Relaxed structures: SnPbSi2CGe3

In SnPbSi2CGe3, every Pb atom was replaced by Zr, Hf or Ta. Each began in the structure of SnPbSi2CGe3, and the atoms and the lattice relaxed within its symmetry.

ZrSnSi2CGe3 (Cm), relaxed in PBEsol (our DFT code):
{"group": "Cm", "cell": {"a": 13.65, "b": 3.792, "c": 6.149, "beta": 97.44}, "sites": [["C", "2a", 0.3067, 0, 0.412], ["Ge", "2a", 0.0504, 0.5, 0.2518], ["Ge", "2a", 0.0854, 0, 0.6448], ["Ge", "2a", 0.3333, 0.5, 0.8823], ["Si", "2a", 0.0146, 0, 0.9949], ["Si", "2a", 0.2566, 0, 0.6795], ["Sn", "2a", 0.2529, 0.5, 0.2513], ["Zr", "2a", 0.45, 0, 0.6334]]}

ZrSnSi2CGe3 (Cm), relaxed in HISS (our DFT code):
{"group": "Cm", "cell": {"a": 13.477, "b": 3.854, "c": 6.198, "beta": 97.77}, "sites": [["C", "2a", 0.3037, 0, 0.4201], ["Ge", "2a", 0.0505, 0.5, 0.2325], ["Ge", "2a", 0.0857, 0, 0.6575], ["Ge", "2a", 0.3303, 0.5, 0.8876], ["Si", "2a", 0.0131, 0, 0.9967], ["Si", "2a", 0.2579, 0, 0.6887], ["Sn", "2a", 0.2531, 0.5, 0.2571], ["Zr", "2a", 0.4556, 0, 0.6098]]}

ZrSnSi2CGe3 (Cm), relaxed in HSE06 (our DFT code):
{"group": "Cm", "cell": {"a": 13.567, "b": 3.862, "c": 6.199, "beta": 97.81}, "sites": [["C", "2a", 0.3048, 0, 0.4188], ["Ge", "2a", 0.0499, 0.5, 0.2381], ["Ge", "2a", 0.0854, 0, 0.6512], ["Ge", "2a", 0.331, 0.5, 0.8863], ["Si", "2a", 0.0138, 0, 0.995], ["Si", "2a", 0.2576, 0, 0.687], ["Sn", "2a", 0.2532, 0.5, 0.2567], ["Zr", "2a", 0.4542, 0, 0.6169]]}

HfSnSi2CGe3 (Cm), relaxed in HISS (our DFT code):
{"group": "Cm", "cell": {"a": 13.382, "b": 3.866, "c": 6.22, "beta": 97.76}, "sites": [["C", "2a", 0.305, 0, 0.4207], ["Ge", "2a", 0.0489, 0.5, 0.2319], ["Ge", "2a", 0.0849, 0, 0.66], ["Ge", "2a", 0.3298, 0.5, 0.8871], ["Hf", "2a", 0.4568, 0, 0.6067], ["Si", "2a", 0.0132, 0, 0.9972], ["Si", "2a", 0.2582, 0, 0.6881], ["Sn", "2a", 0.2532, 0.5, 0.2583]]}

HfSnSi2CGe3 (Cm), relaxed in HSE06 (our DFT code):
{"group": "Cm", "cell": {"a": 13.476, "b": 3.875, "c": 6.213, "beta": 97.84}, "sites": [["C", "2a", 0.3062, 0, 0.4198], ["Ge", "2a", 0.0484, 0.5, 0.2377], ["Ge", "2a", 0.0846, 0, 0.6519], ["Ge", "2a", 0.3304, 0.5, 0.8856], ["Hf", "2a", 0.4553, 0, 0.6156], ["Si", "2a", 0.0139, 0, 0.9949], ["Si", "2a", 0.2577, 0, 0.6864], ["Sn", "2a", 0.2535, 0.5, 0.2581]]}

TaSnSi2CGe3 (Cm), unstable to distortion according to a learned potential, relaxed in PBEsol (our DFT code):
{"group": "Cm", "cell": {"a": 12.764, "b": 3.81, "c": 6.908, "beta": 100.97}, "sites": [["C", "2a", 0.1946, 0.5, 0.5192], ["Ge", "2a", 0.1788, 0, 0.0799], ["Ge", "2a", 0.4308, 0.5, 0.3209], ["Ge", "2a", 0.4472, 0, 0.8122], ["Si", "2a", 0.2411, 0.5, 0.2786], ["Si", "2a", 0.4881, 0.5, 0.0154], ["Sn", "2a", 0.2325, 0, 0.7113], ["Ta", "2a", 0.0369, 0.5, 0.5124]]}

TaSnSi2CGe3 (Cm), unstable to distortion according to a learned potential, relaxed in mBEEF (VASP):
{"group": "Cm", "cell": {"a": 12.735, "b": 3.83, "c": 6.89, "beta": 100.74}, "sites": [["C", "2a", 0.1921, 0.5, 0.5152], ["Ge", "2a", 0.1792, 0, 0.0821], ["Ge", "2a", 0.4309, 0.5, 0.3183], ["Ge", "2a", 0.4486, 0, 0.8187], ["Si", "2a", 0.2418, 0.5, 0.2766], ["Si", "2a", 0.4897, 0.5, 0.0158], ["Sn", "2a", 0.2328, 0, 0.7108], ["Ta", "2a", 0.035, 0.5, 0.5125]]}

TaSnSi2CGe3 (Cm), unstable to distortion according to a learned potential, relaxed in HISS (our DFT code):
{"group": "Cm", "cell": {"a": 12.746, "b": 3.806, "c": 6.887, "beta": 100.73}, "sites": [["C", "2a", 0.194, 0.5, 0.521], ["Ge", "2a", 0.1789, 0, 0.0814], ["Ge", "2a", 0.4308, 0.5, 0.3176], ["Ge", "2a", 0.446, 0, 0.8141], ["Si", "2a", 0.2415, 0.5, 0.2797], ["Si", "2a", 0.4891, 0.5, 0.0131], ["Sn", "2a", 0.2337, 0, 0.7127], ["Ta", "2a", 0.036, 0.5, 0.5104]]}

TaSnSi2CGe3 (Cm), unstable to distortion according to a learned potential, relaxed in HSE06 (our DFT code):
{"group": "Cm", "cell": {"a": 12.777, "b": 3.825, "c": 6.942, "beta": 100.82}, "sites": [["C", "2a", 0.1937, 0.5, 0.5195], ["Ge", "2a", 0.179, 0, 0.0816], ["Ge", "2a", 0.4311, 0.5, 0.3185], ["Ge", "2a", 0.447, 0, 0.8135], ["Si", "2a", 0.2412, 0.5, 0.2797], ["Si", "2a", 0.4886, 0.5, 0.0139], ["Sn", "2a", 0.2332, 0, 0.7128], ["Ta", "2a", 0.0362, 0.5, 0.5106]]}
